InGa5Al2Sb8 (R3m)

This crystal was derived from InGa5Al2As8 (R3m; itself made from GaAs by substitution) by replacing As by Sb.

How was it computed?
We optimised the atoms and lattice with plane-wave r2SCAN, keeping the symmetry. We then ran the hybrid HSE06 on the result.

Computing times, on virtual CPUs of a shared AMD EPYC server
Method | k-points | One run
r2SCAN | 7×7×7 | 3.8 min on 2 CPUs
HSE06 | 4×4×4 | 97 s on 8 CPUs
One run is the wall time to compute the 16-atom cell from scratch, at fixed geometry with those k-points, plus any analysis of its bands, orbitals and charges, which differs between methods.

Spin-orbit coupling is left out of the properties listed below, though the crystal holds Sb. For the thermal conductivity, force constants were fitted to randomly displaced supercells, with k-meshes of their own, for the phonons' Boltzmann equation with three-phonon, four-phonon and isotope scattering. The crystal is perfect, ordered and at its 0 K volume, and conduction and scattering by electrons are left out. With r2SCAN or PBEsol, half of about 90 measured crystals came within a fifth and nine in ten within a factor of 2, not counting the softest and most anharmonic, for which no value is given. Where a gap was too narrow for Born charges, long-range dipole forces are left out, which in tests changed a value by up to about 10%. A random alloy can conduct several times less than an ordered one, and tens of times less if its masses differ widely. A learned potential lacks long-range dipole forces, and is typically 10 to 25% from DFT.

Where are the atoms?
The crystal is trigonal (R3m). Its primitive cell in extended XYZ format, in Å:
16
Lattice="2.1909 3.7948 0 -2.1909 3.7948 0 0 -2.5299 28.6517" pbc="T T T"
Al 0 0 10.642
Al 0 2.53 25.163
Ga 0 0 0.061
Ga 0 2.53 3.58
Ga 0 5.06 7.103
Ga 0 2.53 14.19
Ga 0 0 21.624
Sb 0 0 2.716
Sb 0 2.53 6.237
Sb 0 5.06 9.766
Sb 0 0 13.32
Sb 0 2.53 16.834
Sb 0 5.06 20.755
Sb 0 0 24.288
Sb 0 2.53 27.84
In 0 5.06 17.93

What is known of its stability?
At 0 K, r2SCAN finds no imaginary vibration at the zone centre.

What does the calculation predict?
Method | Band gap (eV) | Formation energy (eV/atom) | Volume per atom (Å³) | Mean lattice thermal conductivity at 300 K (W/(m K))
r2SCAN | 0.20 | −0.231 | 29.78 | 17.1
HSE06 | 0.55 | n/a | n/a | n/a

The r2SCAN gap is so narrow that the bands may be crossed or inverted. The machine-learned potential PET-OMAD-S disagrees on the mean lattice thermal conductivity at 300 K, giving 11.2 W/(m K). PBEsol in a DFT program disagrees on the formation energy, giving −0.104 eV/atom.